YSc2In2P5 (R3m)

This crystal was built from YSc2In2N5 (R3m; itself made from ScN by substitution) by replacing N by P.

PBEsol: plane-wave DFT (VASP), gave the structure
PET-OMat-S: machine-learned potential, relaxed for itself

Computing times, on virtual CPUs of a shared server
Method | k-points | One run
PBEsol (VASP) | 10×10×10 | 3.6 min on 8 CPUs
PET-OMat-S | n/a | under 1 s on 1 CPU
One run is the wall time to compute the 10-atom cell from scratch, at fixed geometry with those k-points, plus any analysis of its bands, orbitals and charges, which differs between methods.

The density of states is a broadened average over interpolated bands, and can be 20% or more from the value at the Fermi level itself. The formation energy's elemental references include orthorhombic P.

The crystal is trigonal (R3m). Its primitive cell in extended XYZ format, in Å:
10
Lattice="-1.9191 -3.3239 0 3.8381 0 0 0 2.216 15.6251" pbc="T T T"
P 0 0 14.163
P 1.919 -1.108 11.03
P 0 -2.216 7.667
P 0 0 4.691
P 1.919 -1.108 1.528
Sc 0 0 0.027
Sc 1.919 -1.108 6.201
Y 0 0 9.33
In 1.919 1.108 12.556
In 0 -2.216 3.119

Property | Method and value
Formation energy (eV/atom) | PBEsol gives −0.836, PET-OMat-S gives −0.813
Volume per atom (Å³) | PBEsol gives 19.93, PET-OMat-S gives 20.70
Bulk modulus (GPa) | PET-OMat-S gives 82
Density of states at E_F (states/eV per atom) | PBEsol gives 0.20

It has no band gap in PBEsol, and the states at the Fermi level are mainly P p and Sc d.

At 0 K, PET-OMat-S finds no imaginary vibration in a supercell of 40 atoms.